Relaxed structures: Cs3KAu2AsP

Biaxial strain was applied to Cs3KAu2AsP in the (001) plane. Positive strain is tensile. Indices refer to the conventional cell of the ordered crystal (Pm). The atoms and the rest of the lattice relaxed, so that the only stress is the imposed one.

Cs3KAu2AsP (Pm), -2% biaxial strain in the (001) plane, relaxed in r2SCAN:
{"group": "Pm", "cell": {"a": 6.343, "b": 6.498, "c": 7.001, "beta": 108.92}, "sites": [["As", "1a", 0.2498, 0, 0.5633], ["Au", "2c", 0.4762, 0.2537, 0.8182], ["Cs", "1a", 0.0191, 0, 0.9849], ["Cs", "1a", 0.6607, 0, 0.3106], ["Cs", "1b", 0.9217, 0.5, 0.6483], ["K", "1b", 0.2741, 0.5, 0.332], ["P", "1b", 0.6675, 0.5, 0.068]]}

Cs3KAu2AsP (Pm), -2% biaxial strain in the (001) plane, relaxed in PBEsol:
{"group": "Pm", "cell": {"a": 6.3, "b": 6.297, "c": 6.883, "beta": 108.11}, "sites": [["As", "1a", 0.761, 0, 0.4398], ["Au", "2c", 0.5232, 0.2507, 0.1809], ["Cs", "1a", 0.3414, 0, 0.6852], ["Cs", "1a", 0.9826, 0, 0.0115], ["Cs", "1b", 0.0766, 0.5, 0.3542], ["K", "1b", 0.7218, 0.5, 0.6733], ["P", "1b", 0.3249, 0.5, 0.9307]]}

Cs3KAu2AsP (Pm), -1% biaxial strain in the (001) plane, relaxed in r2SCAN:
{"group": "Pm", "cell": {"a": 6.408, "b": 6.565, "c": 6.923, "beta": 109.18}, "sites": [["As", "1a", 0.2488, 0, 0.5643], ["Au", "2c", 0.4756, 0.2544, 0.8176], ["Cs", "1a", 0.0144, 0, 0.9845], ["Cs", "1a", 0.6588, 0, 0.3128], ["Cs", "1b", 0.9255, 0.5, 0.6484], ["K", "1b", 0.2779, 0.5, 0.3312], ["P", "1b", 0.6687, 0.5, 0.0673]]}

Cs3KAu2AsP (Pm), -1% biaxial strain in the (001) plane, relaxed in PBEsol:
{"group": "Pm", "cell": {"a": 6.364, "b": 6.361, "c": 6.806, "beta": 108.36}, "sites": [["As", "1a", 0.7618, 0, 0.4387], ["Au", "2c", 0.524, 0.2516, 0.1814], ["Cs", "1a", 0.3432, 0, 0.6826], ["Cs", "1a", 0.9877, 0, 0.0119], ["Cs", "1b", 0.0726, 0.5, 0.3545], ["K", "1b", 0.7178, 0.5, 0.6745], ["P", "1b", 0.3237, 0.5, 0.9314]]}

Cs3KAu2AsP (Pm), +1% biaxial strain in the (001) plane, relaxed in r2SCAN:
{"group": "Pm", "cell": {"a": 6.537, "b": 6.697, "c": 6.771, "beta": 109.6}, "sites": [["As", "1a", 0.2465, 0, 0.5677], ["Au", "2c", 0.4742, 0.2556, 0.8167], ["Cs", "1a", 0.0035, 0, 0.984], ["Cs", "1a", 0.6545, 0, 0.3182], ["Cs", "1b", 0.9342, 0.5, 0.6476], ["K", "1b", 0.2873, 0.5, 0.3282], ["P", "1b", 0.671, 0.5, 0.0645]]}

Cs3KAu2AsP (Pm), +1% biaxial strain in the (001) plane, relaxed in PBEsol:
{"group": "Pm", "cell": {"a": 6.493, "b": 6.49, "c": 6.657, "beta": 108.77}, "sites": [["As", "1a", 0.7636, 0, 0.435], ["Au", "2c", 0.5258, 0.2532, 0.1822], ["Cs", "1a", 0.3475, 0, 0.6768], ["Cs", "1a", 0.9988, 0, 0.0121], ["Cs", "1b", 0.0637, 0.5, 0.356], ["K", "1b", 0.7079, 0.5, 0.6776], ["P", "1b", 0.3215, 0.5, 0.9342]]}

Cs3KAu2AsP (Pm), +2% biaxial strain in the (001) plane, relaxed in r2SCAN:
{"group": "Pm", "cell": {"a": 6.601, "b": 6.764, "c": 6.697, "beta": 109.76}, "sites": [["As", "1a", 0.7551, 0, 0.4297], ["Au", "2c", 0.5267, 0.256, 0.1837], ["Cs", "1a", 0.0025, 0, 0.0156], ["Cs", "1a", 0.3485, 0, 0.6786], ["Cs", "1b", 0.0606, 0.5, 0.3532], ["K", "1b", 0.7069, 0.5, 0.6739], ["P", "1b", 0.3277, 0.5, 0.9379]]}

Cs3KAu2AsP (Pm), +2% biaxial strain in the (001) plane, relaxed in PBEsol:
{"group": "Pm", "cell": {"a": 6.557, "b": 6.554, "c": 6.582, "beta": 108.98}, "sites": [["As", "1a", 0.765, 0, 0.4322], ["Au", "2c", 0.5267, 0.2541, 0.1826], ["Cs", "1a", 0.0057, 0, 0.012], ["Cs", "1a", 0.3502, 0, 0.6728], ["Cs", "1b", 0.058, 0.5, 0.3568], ["K", "1b", 0.7027, 0.5, 0.6807], ["P", "1b", 0.3197, 0.5, 0.9364]]}

Cs3KAu2AsP (Pm), +2% biaxial strain in the (001) plane, other dimensions held, relaxed in r2SCAN:
{"group": "Pm", "cell": {"a": 6.602, "b": 6.764, "c": 6.86, "beta": 109.75}, "sites": [["As", "1a", 0.251, 0, 0.5696], ["Au", "2c", 0.4734, 0.2554, 0.8164], ["Cs", "1a", 0.0038, 0, 0.9825], ["Cs", "1a", 0.655, 0, 0.3141], ["Cs", "1b", 0.9344, 0.5, 0.6493], ["K", "1b", 0.2899, 0.5, 0.3345], ["P", "1b", 0.6644, 0.5, 0.0608]]}

Cs3KAu2AsP (Pm), +2% biaxial strain in the (001) plane, other dimensions held, relaxed in PBEsol:
{"group": "Pm", "cell": {"a": 6.557, "b": 6.554, "c": 6.744, "beta": 108.94}, "sites": [["As", "1a", 0.7595, 0, 0.4329], ["Au", "2c", 0.5265, 0.2532, 0.1825], ["Cs", "1a", 0.3473, 0, 0.6807], ["Cs", "1a", 0.999, 0, 0.0133], ["Cs", "1b", 0.0629, 0.5, 0.3544], ["K", "1b", 0.7054, 0.5, 0.6722], ["P", "1b", 0.3275, 0.5, 0.9377]]}
